Trigonal W3RuCN3 from first principles

This crystal was built from Mo3RuCN3 (P3m1; itself made from MoN by substitution) by replacing Mo by W.

The geometry is from PBEsol (420 eV cutoff) under symmetry constraints. Values from the machine-learned potential SevenNet-l3i5 follow a separate relaxation.

Computing times, on virtual CPUs of a shared Intel Xeon (Granite Rapids) server
Method | k-points | One run
PBEsol | 14×14×3 | 57 s on 1 CPU
r2SCAN+rVV10 | 14×14×3 | 38 s on 1 CPU
SevenNet-l3i5 | n/a | under 1 s on 1 CPU
One run is the wall time to compute the 8-atom cell from scratch, at fixed geometry with those k-points, plus any analysis of its bands, orbitals and charges, which differs between methods.

A machine-learned potential finds that this structure, once disturbed, distorts and gains at least 97 meV per atom. The density of states is a broadened average over interpolated bands, and can be 20% or more from the value at the Fermi level itself. The formation energy's elemental references include diamond-cubic C.

The crystal is trigonal, P3m1 (No. 156), with a = 2.852 Å, c = 11.463 Å. Its sites are C 1b (1/3, 2/3, 0.3726); N 1c (2/3, 1/3, 0.6305), 1c (2/3, 1/3, 0.8674), 1b (1/3, 2/3, 0.1111); W 1a (0, 0, 0.7510), 1a (0, 0, 0.4997), 1a (0, 0, 0.0039); Ru 1a (0, 0, 0.2638).

Property | PBEsol | SevenNet-l3i5
Formation energy (eV/atom) | −0.094 | −0.017
Volume per atom (Å³) | 10.09 | 10.61
Density of states at E_F (states/eV per atom) | 0.61 | n/a

It has no band gap in PBEsol, and the states at the Fermi level are mainly W d and Ru d.

At 0 K, SevenNet-l3i5 finds it unstable, with imaginary vibration at the zone centre (down to 35i cm⁻¹).